Ga2Sb2SeTe5 (Pm)

This crystal was derived from Bi2Sb2SeTe5 (Pm; itself made from Sb2Te3 by substitution) by replacing Bi by As, then replacing As by Ga.

Method
VASP relaxed the cell in PBE+D3(BJ), with PBE PAW potentials (Ga_d, Se, Sb, Te), a 450 eV cutoff, Gaussian smearing of 0.1 eV.

Computing times, on virtual CPUs of a shared server
Method | k-points | One run
PBE+D3(BJ) (VASP) | 5×8×3 | 3 min on 2 CPUs
One run is the wall time to compute the 10-atom cell from scratch, at fixed geometry with those k-points, plus any analysis of its bands, orbitals and charges, which differs between methods.

The density of states is a broadened average over interpolated bands, and can be 20% or more from the value at the Fermi level itself.

Structure
The crystal is monoclinic (Pm). Its primitive cell in JSON:
{"lattice_angstrom": [[7.0371, 0.0, -0.0255], [0.0, 4.0823, 0.0], [-2.3202, 0.0, 9.624]], "species": ["Se", "Sb", "Sb", "Te", "Te", "Te", "Te", "Te", "Ga", "Ga"], "fractional": [[0.7232, 0.5, 0.6595], [0.3983, 0.0, 0.1868], [0.8963, 0.5, 0.2], [0.788, 0.0, 0.385], [0.2156, 0.0, 0.6475], [0.9889, 0.0, 0.9821], [0.2982, 0.5, 0.3795], [0.4956, 0.5, 0.9807], [0.6092, 0.0, 0.7834], [0.0866, 0.5, 0.7956]]}

Properties
Method | Formation energy (eV/atom) | Volume per atom (Å³) | Density of states at E_F (states/eV per atom)
PBE+D3(BJ) | −0.172 | 27.62 | 0.32

It has no band gap in PBE+D3(BJ).